Relaxed structures: KLaHf2O6

One point defect at a time was put into KLaHf2O6: O vacancy (4-fold site); La-on-Hf antisite. The perfect cell has 40 atoms. Its lattice was held, and the atoms relaxed.

A neutral O vacancy (4-fold site) in KLaHf2O6 (I-42m), 40-atom cell, relaxed in PBEsol:
39
Lattice="-5.6877 -5.6877 0 -5.6877 5.6877 0 -5.6877 0 -8.3226" pbc="T T T"
La -11.248 -5.56 -8.302
O -11.361 -2.954 -8.31
O -14.329 0.014 -8.31
La -11.245 0.131 -8.319
K -8.542 2.833 -8.314
O -10.298 -1.156 -6.437
O -12.531 1.077 -6.437
O -6.825 1.081 -6.422
O -10.294 4.551 -6.422
Hf -8.534 -0.048 -6.253
Hf -11.423 2.842 -6.253
Hf -11.42 -2.85 -6.241
Hf -14.225 -0.044 -6.241
O -9.72 1.656 -6.135
O -7.49 -1.802 -6.015
O -13.191 -1.815 -5.893
O -8.587 -5.449 -4.186
O -11.136 -2.899 -4.186
La -8.618 -2.93 -4.153
K -11.377 -0.002 -4.174
K -5.683 0.005 -4.158
O -8.554 0.08 -4.166
La -8.703 2.672 -4.151
O -11.296 2.821 -4.166
O -3.923 -1.716 -2.314
O -7.403 1.765 -2.314
O -7.41 -3.911 -2.235
O -9.598 -1.722 -2.235
Hf -5.691 -2.806 -2.072
Hf -8.494 -0.004 -2.072
Hf -2.81 0.012 -2.098
Hf -5.676 2.878 -2.098
O -10.205 1.171 -1.961
O -4.548 1.139 -1.91
O -6.742 4.633 -1.898
O -6.719 -1.032 -1.807
O -2.944 -0.015 -0.013
O -5.702 2.744 -0.013
K -8.524 2.851 -0.04

A neutral La-on-Hf antisite in KLaHf2O6 (I-42m), 40-atom cell, spin-polarized, relaxed in PBEsol:
{"group": "I-4", "cell": {"a": 8.044, "c": 16.645}, "sites": [["Hf", "2a", 0, 0, 0], ["Hf", "2b", 0, 0, 0.5], ["Hf", "2d", 0, 0.5, 0.75], ["Hf", "4e", 0, 0, 0.251], ["Hf", "4f", 0, 0.5, 0.503], ["K", "8g", 0.2481, 0.2494, 0.3745], ["La", "2c", 0, 0.5, 0.25], ["La", "8g", 0.2421, 0.7482, 0.8797], ["O", "4e", 0, 0, 0.1251], ["O", "4e", 0, 0, 0.3766], ["O", "4f", 0, 0.5, 0.1156], ["O", "4f", 0, 0.5, 0.6268], ["O", "8g", 0.0557, 0.2495, 0.0055], ["O", "8g", 0.0562, 0.2496, 0.5114], ["O", "8g", 0.0647, 0.7495, 0.7629], ["O", "8g", 0.0798, 0.7672, 0.2703]]}
